Relaxed structures: ZnTe

A uniaxial stress strained ZnTe along [001]. Positive strain is tensile. The atoms and the rest of the lattice relaxed, so that the only stress is the imposed one.

ZnTe (F-43m), relaxed in revTPSS (VASP):
{"group": "F-43m", "cell": {"a": 6.074}, "sites": [["Te", "4c", 0.25, 0.25, 0.25], ["Zn", "4a", 0, 0, 0]]}

ZnTe (F-43m), -1.2% uniaxial strain along [001], relaxed in r2SCAN (VASP):
{"group": "I-4m2", "cell": {"a": 4.341, "c": 6.039}, "sites": [["Te", "2d", 0, 0.5, 0.75], ["Zn", "2a", 0, 0, 0]]}

ZnTe (F-43m), -1.2% uniaxial strain along [001], relaxed in PBEsol (Quantum ESPRESSO):
{"group": "I-4m2", "cell": {"a": 4.309, "c": 5.995}, "sites": [["Te", "2c", 0, 0.5, 0.25], ["Zn", "2a", 0, 0, 0]]}

ZnTe (F-43m), -1.2% uniaxial strain along [001], relaxed in LDA (GPAW):
{"group": "I-4m2", "cell": {"a": 4.242, "c": 5.902}, "sites": [["Te", "2d", 0, 0.5, 0.75], ["Zn", "2a", 0, 0, 0]]}

ZnTe (F-43m), -1.2% uniaxial strain along [001], relaxed in revTPSS (VASP):
{"group": "I-4m2", "cell": {"a": 4.314, "c": 6.001}, "sites": [["Te", "2d", 0, 0.5, 0.75], ["Zn", "2a", 0, 0, 0]]}

ZnTe (F-43m), -1.2% uniaxial strain along [001], relaxed in PBEsol+D3(BJ) (SIESTA):
{"group": "I-4m2", "cell": {"a": 4.261, "c": 5.927}, "sites": [["Te", "2d", 0, 0.5, 0.75], ["Zn", "2a", 0, 0, 0]]}

ZnTe (F-43m), +1.2% uniaxial strain along [001], relaxed in r2SCAN (VASP):
{"group": "I-4m2", "cell": {"a": 4.304, "c": 6.186}, "sites": [["Te", "2d", 0, 0.5, 0.75], ["Zn", "2a", 0, 0, 0]]}

ZnTe (F-43m), +1.2% uniaxial strain along [001], relaxed in PBEsol (Quantum ESPRESSO):
{"group": "I-4m2", "cell": {"a": 4.272, "c": 6.141}, "sites": [["Te", "2d", 0, 0.5, 0.75], ["Zn", "2a", 0, 0, 0]]}

ZnTe (F-43m), +1.2% uniaxial strain along [001], relaxed in LDA (GPAW):
{"group": "I-4m2", "cell": {"a": 4.206, "c": 6.045}, "sites": [["Te", "2d", 0, 0.5, 0.75], ["Zn", "2a", 0, 0, 0]]}

ZnTe (F-43m), +1.2% uniaxial strain along [001], relaxed in revTPSS (VASP):
{"group": "I-4m2", "cell": {"a": 4.276, "c": 6.147}, "sites": [["Te", "2d", 0, 0.5, 0.75], ["Zn", "2a", 0, 0, 0]]}

ZnTe (F-43m), +1.2% uniaxial strain along [001], relaxed in PBEsol+D3(BJ) (SIESTA):
{"group": "I-4m2", "cell": {"a": 4.222, "c": 6.071}, "sites": [["Te", "2d", 0, 0.5, 0.75], ["Zn", "2a", 0, 0, 0]]}

ZnTe (F-43m), +2.4% uniaxial strain along [001], relaxed in r2SCAN (VASP):
{"group": "I-4m2", "cell": {"a": 4.287, "c": 6.259}, "sites": [["Te", "2d", 0, 0.5, 0.75], ["Zn", "2a", 0, 0, 0]]}

ZnTe (F-43m), +2.4% uniaxial strain along [001], relaxed in PBEsol (Quantum ESPRESSO):
{"group": "I-4m2", "cell": {"a": 4.254, "c": 6.213}, "sites": [["Te", "2d", 0, 0.5, 0.75], ["Zn", "2a", 0, 0, 0]]}

ZnTe (F-43m), +2.4% uniaxial strain along [001], relaxed in LDA (GPAW):
{"group": "I-4m2", "cell": {"a": 4.188, "c": 6.117}, "sites": [["Te", "2d", 0, 0.5, 0.75], ["Zn", "2a", 0, 0, 0]]}

ZnTe (F-43m), +2.4% uniaxial strain along [001], relaxed in revTPSS (VASP):
{"group": "I-4m2", "cell": {"a": 4.259, "c": 6.22}, "sites": [["Te", "2d", 0, 0.5, 0.75], ["Zn", "2a", 0, 0, 0]]}

ZnTe (F-43m), +2.4% uniaxial strain along [001], relaxed in PBEsol+D3(BJ) (SIESTA):
{"group": "I-4m2", "cell": {"a": 4.204, "c": 6.142}, "sites": [["Te", "2d", 0, 0.5, 0.75], ["Zn", "2a", 0, 0, 0]]}

ZnTe (F-43m), +2.4% uniaxial strain along [001], other dimensions held, relaxed in r2SCAN (VASP):
{"group": "I-4m2", "cell": {"a": 4.322, "c": 6.259}, "sites": [["Te", "2d", 0, 0.5, 0.75], ["Zn", "2a", 0, 0, 0]]}

ZnTe (F-43m), +2.4% uniaxial strain along [001], other dimensions held, relaxed in PBEsol (Quantum ESPRESSO):
{"group": "I-4m2", "cell": {"a": 4.291, "c": 6.213}, "sites": [["Te", "2d", 0, 0.5, 0.75], ["Zn", "2a", 0, 0, 0]]}

ZnTe (F-43m), +2.4% uniaxial strain along [001], other dimensions held, relaxed in LDA (GPAW):
{"group": "I-4m2", "cell": {"a": 4.224, "c": 6.117}, "sites": [["Te", "2d", 0, 0.5, 0.75], ["Zn", "2a", 0, 0, 0]]}

ZnTe (F-43m), +2.4% uniaxial strain along [001], other dimensions held, relaxed in revTPSS (VASP):
{"group": "I-4m2", "cell": {"a": 4.295, "c": 6.22}, "sites": [["Te", "2d", 0, 0.5, 0.75], ["Zn", "2a", 0, 0, 0]]}

ZnTe (F-43m), +2.4% uniaxial strain along [001], other dimensions held, relaxed in PBEsol+D3(BJ) (SIESTA):
{"group": "I-4m2", "cell": {"a": 4.242, "c": 6.142}, "sites": [["Te", "2d", 0, 0.5, 0.75], ["Zn", "2a", 0, 0, 0]]}
